Relaxed structures: NaLiInGaS4

The Na and In atoms of NaLiInGaS4 were arranged in different patterns on the sites that they share. All patterns used one cell of 24 atoms with 6 of these sites, and the atoms and the lattice relaxed.

NaLiInGaS4 (I-4), relaxed in PBEsol (GPAW):
{"group": "I-4", "cell": {"a": 5.964, "c": 10.474}, "sites": [["Ga", "2c", 0, 0.5, 0.25], ["In", "2b", 0, 0, 0.5], ["Li", "2d", 0, 0.5, 0.75], ["Na", "2a", 0, 0, 0], ["S", "8g", 0.2199, 0.751, 0.3611]]}
